Relaxed structures: Al2TeSe

In Al2TeSe, one Te atom in 8 (site 1 of 2) was replaced by Sb or I. All runs used one cell of 32 atoms, in which the atoms and the lattice relaxed.

Al2TeSe (P3m1), relaxed in LDA (CP2K):
{"group": "P3m1", "cell": {"a": 3.881, "c": 16.5}, "sites": [["Al", "1b", "1/3", "2/3", 0.4099], ["Al", "1b", "1/3", "2/3", 0.5639], ["Al", "1c", "2/3", "1/3", 0.0901], ["Al", "1c", "2/3", "1/3", 0.9362], ["Se", "1a", 0, 0, 0.1556], ["Se", "1c", "2/3", "1/3", 0.3443], ["Te", "1a", 0, 0, 0.8547], ["Te", "1c", "2/3", "1/3", 0.6453]]}

Sb substituting for Te (site 1 of 2) in Al2TeSe (P3m1), 1 in 8, spin-polarized, relaxed in r2SCAN+D3(BJ) (VASP):
{"group": "P3m1", "cell": {"a": 7.833, "c": 16.606}, "sites": [["Al", "1b", "1/3", "2/3", 0.0647], ["Al", "1b", "1/3", "2/3", 0.9106], ["Al", "1c", "2/3", "1/3", 0.4355], ["Al", "1c", "2/3", "1/3", 0.5896], ["Al", "3d", 0.1666, 0.3333, 0.5892], ["Al", "3d", 0.1667, 0.3335, 0.4348], ["Al", "3d", 0.317, 0.1585, 0.0651], ["Al", "3d", 0.331, 0.1655, 0.9108], ["Sb", "1a", 0, 0, 0.1562], ["Se", "1a", 0, 0, 0.8449], ["Se", "1b", "1/3", "2/3", 0.6525], ["Se", "3d", 0.3332, 0.1666, 0.6526], ["Se", "3d", 0.5002, 0.0004, 0.8476], ["Te", "1b", "1/3", "2/3", 0.3545], ["Te", "3d", 0.3338, 0.1669, 0.3549], ["Te", "3d", 0.5015, 0.0029, 0.142]]}

Sb substituting for Te (site 1 of 2) in Al2TeSe (P3m1), 1 in 8, spin-polarized, relaxed in rev-vdW-DF2 (VASP):
{"group": "P3m1", "cell": {"a": 7.878, "c": 16.507}, "sites": [["Al", "1b", "1/3", "2/3", 0.0658], ["Al", "1b", "1/3", "2/3", 0.9101], ["Al", "1c", "2/3", "1/3", 0.4348], ["Al", "1c", "2/3", "1/3", 0.5903], ["Al", "3d", 0.1667, 0.3334, 0.5896], ["Al", "3d", 0.1669, 0.3338, 0.4336], ["Al", "3d", 0.3151, 0.1575, 0.0662], ["Al", "3d", 0.3308, 0.1654, 0.9104], ["Sb", "1a", 0, 0, 0.1604], ["Se", "1a", 0, 0, 0.8419], ["Se", "1b", "1/3", "2/3", 0.6554], ["Se", "3d", 0.333, 0.1665, 0.6554], ["Se", "3d", 0.5002, 0.0004, 0.8449], ["Te", "1b", "1/3", "2/3", 0.351], ["Te", "3d", 0.3341, 0.1671, 0.3519], ["Te", "3d", 0.5017, 0.0035, 0.1448]]}

Sb substituting for Te (site 1 of 2) in Al2TeSe (P3m1), 1 in 8, spin-polarized, relaxed in LDA (CP2K):
{"group": "P3m1", "cell": {"a": 7.763, "c": 16.26}, "sites": [["Al", "1b", "1/3", "2/3", 0.0656], ["Al", "1b", "1/3", "2/3", 0.9095], ["Al", "1c", "2/3", "1/3", 0.4347], ["Al", "1c", "2/3", "1/3", 0.5907], ["Al", "3d", 0.1667, 0.3334, 0.59], ["Al", "3d", 0.1669, 0.3338, 0.4336], ["Al", "3d", 0.314, 0.157, 0.0664], ["Al", "3d", 0.3303, 0.1652, 0.91], ["Sb", "1a", 0, 0, 0.1604], ["Se", "1a", 0, 0, 0.8407], ["Se", "1b", "1/3", "2/3", 0.6564], ["Se", "3d", 0.333, 0.1665, 0.6565], ["Se", "3d", 0.5003, 0.0006, 0.844], ["Te", "1b", "1/3", "2/3", 0.3511], ["Te", "3d", 0.3341, 0.167, 0.3518], ["Te", "3d", 0.5017, 0.0034, 0.1446]]}

I substituting for Te (site 1 of 2) in Al2TeSe (P3m1), 1 in 8, spin-polarized, relaxed in r2SCAN+D3(BJ) (VASP):
{"group": "P3m1", "cell": {"a": 7.808, "c": 16.9}, "sites": [["Al", "1b", "1/3", "2/3", 0.0634], ["Al", "1b", "1/3", "2/3", 0.911], ["Al", "1c", "2/3", "1/3", 0.4376], ["Al", "1c", "2/3", "1/3", 0.5894], ["Al", "3d", 0.166, 0.332, 0.4385], ["Al", "3d", 0.1663, 0.3326, 0.5899], ["Al", "3d", 0.3393, 0.1697, 0.91], ["Al", "3d", 0.3917, 0.1959, 0.058], ["I", "1a", 0, 0, 0.1251], ["Se", "1a", 0, 0, 0.8521], ["Se", "1b", "1/3", "2/3", 0.6519], ["Se", "3d", 0.0025, 0.5012, 0.8466], ["Se", "3d", 0.3336, 0.1668, 0.6527], ["Te", "1b", "1/3", "2/3", 0.3599], ["Te", "3d", 0.007, 0.5035, 0.1493], ["Te", "3d", 0.3327, 0.1663, 0.3582]]}

I substituting for Te (site 1 of 2) in Al2TeSe (P3m1), 1 in 8, spin-polarized, relaxed in rev-vdW-DF2 (VASP):
{"group": "P3m1", "cell": {"a": 7.857, "c": 16.78}, "sites": [["Al", "1b", "1/3", "2/3", 0.0643], ["Al", "1b", "1/3", "2/3", 0.9103], ["Al", "1c", "2/3", "1/3", 0.4362], ["Al", "1c", "2/3", "1/3", 0.5898], ["Al", "3d", 0.1658, 0.3316, 0.4374], ["Al", "3d", 0.1662, 0.3323, 0.5905], ["Al", "3d", 0.3396, 0.1698, 0.9094], ["Al", "3d", 0.3922, 0.1961, 0.0593], ["I", "1a", 0, 0, 0.1268], ["Se", "1a", 0, 0, 0.8497], ["Se", "1b", "1/3", "2/3", 0.6546], ["Se", "3d", 0.0021, 0.501, 0.844], ["Se", "3d", 0.3338, 0.1669, 0.6556], ["Te", "1b", "1/3", "2/3", 0.3571], ["Te", "3d", 0.0077, 0.5038, 0.1525], ["Te", "3d", 0.3323, 0.1662, 0.3549]]}

I substituting for Te (site 1 of 2) in Al2TeSe (P3m1), 1 in 8, spin-polarized, relaxed in LDA (CP2K):
{"group": "P3m1", "cell": {"a": 7.743, "c": 16.557}, "sites": [["Al", "1b", "1/3", "2/3", 0.0641], ["Al", "1b", "1/3", "2/3", 0.9098], ["Al", "1c", "2/3", "1/3", 0.4367], ["Al", "1c", "2/3", "1/3", 0.5905], ["Al", "3d", 0.1658, 0.3316, 0.4378], ["Al", "3d", 0.1662, 0.3324, 0.591], ["Al", "3d", 0.34, 0.17, 0.9088], ["Al", "3d", 0.3918, 0.1959, 0.0589], ["I", "1a", 0, 0, 0.126], ["Se", "1a", 0, 0, 0.8487], ["Se", "1b", "1/3", "2/3", 0.6557], ["Se", "3d", 0.0022, 0.5011, 0.8429], ["Se", "3d", 0.3338, 0.1669, 0.6566], ["Te", "1b", "1/3", "2/3", 0.3575], ["Te", "3d", 0.0074, 0.5037, 0.1521], ["Te", "3d", 0.3325, 0.1663, 0.3555]]}
